Trigonal FeNi4S8 from first principles

This crystal was modelled from MgNi4S8 (R-3m) by replacing Mg by Fe.

Method
Structure relaxed by PBE in our DFT code. Also run on that structure: r2SCAN (our DFT code) and LDA (VASP). Relaxed separately: the machine-learned potential PET-OMat-S.

Computing times, on virtual CPUs of a shared Intel Xeon (Granite Rapids) server
Method | k-points | One run
PBE (our DFT code) | 6×6×6 | 1.9 min on 2 CPUs
LDA (VASP) | 6×6×6 | not given
r2SCAN (our DFT code) | 6×6×6 | 5.9 min on 2 CPUs
PET-OMat-S | n/a | under 1 s on 1 CPU
One run is the wall time to compute the 13-atom cell from scratch, at fixed geometry with those k-points, plus any analysis of its bands, orbitals and charges, which differs between methods.

The density of states is a broadened average over interpolated bands, and can be 20% or more from the value at the Fermi level itself. The formation energy's elemental references include the S8 molecule. Bulk FeNi4S8 was computed with parallel spins. At its relaxed geometry under PBE, one antiparallel start ends about 65 meV per magnetic atom higher, and no other order was tried.

Structure
The crystal is trigonal, R-3m (No. 166, hexagonal axes), with a = 6.768 Å, c = 16.627 Å. Its sites are Fe 3b (0, 0, 1/2); S 18h (0.1746, 0.3492, 0.0733), 6c (0, 0, 0.2627); Ni 9e (0, 1/2, 0), 3a (0, 0, 0).

Properties
Property | Method and value
Formation energy (eV/atom) | PET-OMat-S gives −0.228
Spin moment per atom (μB) | r2SCAN gives 0.44, LDA gives 0.16
Volume per atom (Å³) | PET-OMat-S gives 16.29
Bulk modulus (GPa) | PET-OMat-S gives 60
Density of states within 0.4 eV of E_F (states/eV per atom) | r2SCAN gives 0.42, LDA gives 0.70

The hybrid HSE06 in our DFT code has no result, as its electronic state failed the program's own checks.

Stability
At 0 K, PET-OMat-S finds no imaginary vibration at the zone centre.